Relaxed structures: MgY2

In MgY2, every Mg atom was replaced by Zn or Ag. Each began in the structure of MgY2, and the atoms and the lattice relaxed within its symmetry.

MgY2 (P4/mmm), relaxed in LDA (GPAW):
{"group": "P4/mmm", "cell": {"a": 3.603, "c": 12.394}, "sites": [["Mg", "2h", 0.5, 0.5, 0.1538], ["Y", "1a", 0, 0, 0], ["Y", "1d", 0.5, 0.5, 0.5], ["Y", "2g", 0, 0, 0.3103]]}

MgY2 (P4/mmm), relaxed in MS-B86bl (VASP):
{"group": "P4/mmm", "cell": {"a": 3.742, "c": 12.899}, "sites": [["Mg", "2h", 0.5, 0.5, 0.1516], ["Y", "1a", 0, 0, 0], ["Y", "1d", 0.5, 0.5, 0.5], ["Y", "2g", 0, 0, 0.3064]]}

ZnY2 (P4/mmm), relaxed in PBEsol (our DFT code):
{"group": "P4/mmm", "cell": {"a": 3.521, "c": 12.077}, "sites": [["Y", "1a", 0, 0, 0], ["Y", "1d", 0.5, 0.5, 0.5], ["Y", "2g", 0, 0, 0.2882], ["Zn", "2h", 0.5, 0.5, 0.1433]]}

ZnY2 (P4/mmm), relaxed in LDA (GPAW):
{"group": "P4/mmm", "cell": {"a": 3.473, "c": 11.847}, "sites": [["Y", "1a", 0, 0, 0], ["Y", "1d", 0.5, 0.5, 0.5], ["Y", "2g", 0, 0, 0.2886], ["Zn", "2h", 0.5, 0.5, 0.1442]]}

AgY2 (P4/mmm), relaxed in PBEsol (our DFT code):
{"group": "P4/mmm", "cell": {"a": 3.567, "c": 12.155}, "sites": [["Ag", "2h", 0.5, 0.5, 0.1483], ["Y", "1a", 0, 0, 0], ["Y", "1d", 0.5, 0.5, 0.5], ["Y", "2g", 0, 0, 0.2959]]}

AgY2 (P4/mmm), relaxed in LDA (GPAW):
{"group": "P4/mmm", "cell": {"a": 3.517, "c": 11.975}, "sites": [["Ag", "2h", 0.5, 0.5, 0.1489], ["Y", "1a", 0, 0, 0], ["Y", "1d", 0.5, 0.5, 0.5], ["Y", "2g", 0, 0, 0.2966]]}

AgY2 (P4/mmm), relaxed in MS-B86bl (VASP):
{"group": "P4/mmm", "cell": {"a": 3.632, "c": 12.435}, "sites": [["Ag", "2h", 0.5, 0.5, 0.1468], ["Y", "1a", 0, 0, 0], ["Y", "1d", 0.5, 0.5, 0.5], ["Y", "2g", 0, 0, 0.292]]}

AgY2 (P4/mmm), held on the lattice of MgY2, relaxed in r2SCAN (our DFT code):
{"group": "P4/mmm", "cell": {"a": 3.732, "c": 12.83}, "sites": [["Ag", "2h", 0.5, 0.5, 0.1437], ["Y", "1a", 0, 0, 0], ["Y", "1d", 0.5, 0.5, 0.5], ["Y", "2g", 0, 0, 0.2865]]}

AgY2 (P4/mmm), held on the lattice of MgY2, relaxed in PBEsol (our DFT code):
{"group": "P4/mmm", "cell": {"a": 3.657, "c": 12.609}, "sites": [["Ag", "2h", 0.5, 0.5, 0.1452], ["Y", "1a", 0, 0, 0], ["Y", "1d", 0.5, 0.5, 0.5], ["Y", "2g", 0, 0, 0.2908]]}

AgY2 (P4/mmm), held on the lattice of MgY2, relaxed in LDA (GPAW):
{"group": "P4/mmm", "cell": {"a": 3.604, "c": 12.393}, "sites": [["Ag", "2h", 0.5, 0.5, 0.1458], ["Y", "1a", 0, 0, 0], ["Y", "1d", 0.5, 0.5, 0.5], ["Y", "2g", 0, 0, 0.2912]]}
